Relaxed structures: Ru4Ir

A uniaxial stress strained Ru4Ir along [0001]. Positive strain is tensile. The atoms and the rest of the lattice relaxed, so that the only stress is the imposed one.

Ru4Ir (P-3m1), relaxed in PBE (VASP):
{"group": "P-3m1", "cell": {"a": 2.728, "c": 21.587}, "sites": [["Ir", "2d", "1/3", "2/3", 0.4475], ["Ru", "2d", "1/3", "2/3", 0.0495], ["Ru", "2d", "1/3", "2/3", 0.2484], ["Ru", "2d", "1/3", "2/3", 0.6532], ["Ru", "2d", "1/3", "2/3", 0.8511]]}

Ru4Ir (P-3m1), relaxed in r2SCAN+rVV10 (VASP):
{"group": "P-3m1", "cell": {"a": 2.709, "c": 21.434}, "sites": [["Ir", "2d", "1/3", "2/3", 0.4475], ["Ru", "2d", "1/3", "2/3", 0.0495], ["Ru", "2d", "1/3", "2/3", 0.2484], ["Ru", "2d", "1/3", "2/3", 0.6533], ["Ru", "2d", "1/3", "2/3", 0.8511]]}

Ru4Ir (P-3m1), -0.5% uniaxial strain along [0001], relaxed in PBE (VASP):
{"group": "P-3m1", "cell": {"a": 2.731, "c": 21.479}, "sites": [["Ir", "2d", "1/3", "2/3", 0.4476], ["Ru", "2d", "1/3", "2/3", 0.0495], ["Ru", "2d", "1/3", "2/3", 0.2484], ["Ru", "2d", "1/3", "2/3", 0.6532], ["Ru", "2d", "1/3", "2/3", 0.8511]]}

Ru4Ir (P-3m1), -1% uniaxial strain along [0001], relaxed in PBE (VASP):
{"group": "P-3m1", "cell": {"a": 2.734, "c": 21.371}, "sites": [["Ir", "2d", "1/3", "2/3", 0.4476], ["Ru", "2d", "1/3", "2/3", 0.0495], ["Ru", "2d", "1/3", "2/3", 0.2484], ["Ru", "2d", "1/3", "2/3", 0.6532], ["Ru", "2d", "1/3", "2/3", 0.8511]]}

Ru4Ir (P-3m1), -1.5% uniaxial strain along [0001], relaxed in PBE (VASP):
{"group": "P-3m1", "cell": {"a": 2.738, "c": 21.263}, "sites": [["Ir", "2d", "1/3", "2/3", 0.4476], ["Ru", "2d", "1/3", "2/3", 0.0495], ["Ru", "2d", "1/3", "2/3", 0.2484], ["Ru", "2d", "1/3", "2/3", 0.6532], ["Ru", "2d", "1/3", "2/3", 0.8511]]}

Ru4Ir (P-3m1), -1.5% uniaxial strain along [0001], relaxed in r2SCAN+rVV10 (VASP):
{"group": "P-3m1", "cell": {"a": 2.719, "c": 21.112}, "sites": [["Ir", "2d", "1/3", "2/3", 0.4476], ["Ru", "2d", "1/3", "2/3", 0.0495], ["Ru", "2d", "1/3", "2/3", 0.2483], ["Ru", "2d", "1/3", "2/3", 0.6533], ["Ru", "2d", "1/3", "2/3", 0.8511]]}

Ru4Ir (P-3m1), -1.5% uniaxial strain along [0001], other dimensions held, relaxed in PBE (VASP):
{"group": "P-3m1", "cell": {"a": 2.728, "c": 21.263}, "sites": [["Ir", "2d", "1/3", "2/3", 0.4476], ["Ru", "2d", "1/3", "2/3", 0.0495], ["Ru", "2d", "1/3", "2/3", 0.2483], ["Ru", "2d", "1/3", "2/3", 0.6532], ["Ru", "2d", "1/3", "2/3", 0.8511]]}
